Relaxed structures: YRh3P

One point defect at a time was put into YRh3P: Y vacancy; Rh vacancy (12-fold site); P interstitial. The perfect cell has 25 atoms. Its lattice was held, and the atoms relaxed.

A neutral Y vacancy in YRh3P (I4mm), 25-atom cell, relaxed in r2SCAN:
{"group": "I4", "cell": {"a": 8.861, "c": 10.403}, "sites": [["P", "2a", 0, 0, 0.3765], ["P", "8c", 0.0982, 0.696, 0.864], ["Rh", "2a", 0, 0, 0.586], ["Rh", "4b", 0, 0.5, 0.2456], ["Rh", "8c", 0.0955, 0.1998, 0.261], ["Rh", "8c", 0.0963, 0.72, 0.0742], ["Rh", "8c", 0.1057, 0.2048, 0.7568], ["Y", "8c", 0.0937, 0.6991, 0.5033]]}

A neutral Y vacancy in YRh3P (I4mm), 25-atom cell, relaxed in PBEsol:
{"group": "I4", "cell": {"a": 8.804, "c": 10.337}, "sites": [["P", "2a", 0, 0, 0.377], ["P", "8c", 0.0972, 0.6971, 0.8648], ["Rh", "2a", 0, 0, 0.5871], ["Rh", "4b", 0, 0.5, 0.2445], ["Rh", "8c", 0.0957, 0.7209, 0.0757], ["Rh", "8c", 0.0958, 0.2001, 0.2612], ["Rh", "8c", 0.1058, 0.2049, 0.7543], ["Y", "8c", 0.0935, 0.6987, 0.5033]]}

A neutral Rh vacancy (12-fold site) in YRh3P (I4mm), 25-atom cell, relaxed in r2SCAN:
24
Lattice="5.9438 1.9813 5.2017 1.9813 -5.9438 -5.2017 -1.9813 5.9438 -5.2017" pbc="T T T"
Y 0 0 -10.4
Rh 2.012 -0.008 -7.879
Rh 0.037 1.965 -7.862
Rh 3.966 -0.04 -6.074
Rh 0 0 -6.013
Rh 0.047 3.952 -5.988
Y 1.982 -1.99 -5.217
Y 1.993 1.955 -5.158
P 3.976 -3.939 -3.862
P 3.949 -0.024 -3.862
P 0 0 -3.81
P -0.06 3.971 -3.801
P 4.022 3.955 -3.801
Rh 3.963 -1.981 -2.665
Rh 1.985 0.002 -2.665
Rh 5.907 0.016 -2.66
Rh -0.017 2.014 -2.652
Rh 3.932 1.99 -2.678
Rh 1.978 2.022 -0.873
Rh 5.897 -1.971 -0.786
Y 3.951 0.026 0.044
Y 3.962 3.971 -0.016
Rh 5.961 -0.033 2.549
Rh 3.959 1.979 2.537

A neutral Rh vacancy (12-fold site) in YRh3P (I4mm), 25-atom cell, relaxed in PBEsol:
24
Lattice="5.9057 1.9686 5.1685 1.9686 -5.9057 -5.1685 -1.9686 5.9057 -5.1685" pbc="T T T"
Rh 1.989 -0.001 -7.824
Rh 0.033 1.959 -7.803
Rh 3.937 -0.072 -6.059
Rh 0 0 -5.989
Rh 0.049 3.93 -5.956
Y 1.954 -1.978 -5.17
Y 1.982 1.931 -5.142
P 3.949 -3.912 -3.851
P 3.926 -0.026 -3.851
P 0 0 -3.789
P -0.04 3.941 -3.77
P 3.977 3.933 -3.77
Rh 3.917 1.97 -2.656
Rh 3.937 -1.969 -2.64
Rh 1.977 0.008 -2.633
Rh 5.872 0.009 -2.634
Rh -0.02 1.993 -2.618
Rh 1.968 2.041 -0.89
Rh 5.857 -1.961 -0.788
Y 0 0 -0.003
Y 3.923 0.037 0.027
Y 3.951 3.947 -0.001
Rh 3.929 1.961 2.536
Rh 5.925 -0.024 2.551

A neutral P interstitial in YRh3P (I4mm), 25-atom cell, relaxed in r2SCAN:
26
Lattice="5.9438 1.9813 5.2017 1.9813 -5.9438 -5.2017 -1.9813 5.9438 -5.2017" pbc="T T T"
Rh -0.055 2.039 -7.814
P 2.721 0.001 -6.768
Rh 0.411 -0.018 -6.245
Rh -0.196 3.977 -5.915
Rh 4.518 -0.135 -5.531
Y 1.954 -2.083 -5.038
Y 2.02 2.054 -4.982
P 0.052 -0.083 -3.939
P 3.905 -3.739 -3.795
P 0.007 3.609 -3.8
P 3.878 3.986 -3.766
Rh -0.038 5.875 -3.617
P 3.834 0.018 -3.469
Rh 5.935 -0.04 -2.771
Rh -0.101 1.79 -2.597
Rh 3.869 -1.998 -2.454
Rh 1.859 -0.038 -2.522
Rh 3.977 2.056 -2.504
Rh 1.87 3.993 -2.474
Rh 5.888 -1.97 -0.786
Rh 1.94 1.904 -0.737
Y 4.158 0.033 -0.169
Y 7.719 -3.761 -0.037
Y 4.116 3.651 0.008
Rh 5.893 0.009 2.524
Rh 3.845 1.827 2.595

A neutral P interstitial in YRh3P (I4mm), 25-atom cell, relaxed in PBEsol:
26
Lattice="5.9057 1.9686 5.1685 1.9686 -5.9057 -5.1685 -1.9686 5.9057 -5.1685" pbc="T T T"
Rh -0.057 2.028 -7.754
P 2.702 0.002 -6.718
Rh 0.407 -0.023 -6.22
Rh -0.209 3.959 -5.877
Rh 4.513 -0.141 -5.51
Y 1.947 -2.072 -5.009
Y 2.008 2.041 -4.954
P 0.052 -0.082 -3.927
P 3.881 -3.707 -3.768
P 0.021 3.581 -3.771
P 3.851 3.959 -3.754
Rh -0.057 5.84 -3.588
P 3.799 0.016 -3.467
Rh 5.894 -0.044 -2.76
Rh -0.096 1.774 -2.563
Rh 1.845 -0.039 -2.501
Rh 3.955 2.04 -2.484
Rh 3.833 -1.98 -2.42
Rh 1.865 3.966 -2.449
Rh 5.847 -1.952 -0.8
Rh 1.933 1.886 -0.738
Y 4.13 0.037 -0.163
Y 7.662 -3.728 -0.035
Y 4.099 3.618 0.017
Rh 5.855 0.009 2.508
Rh 3.824 1.82 2.59
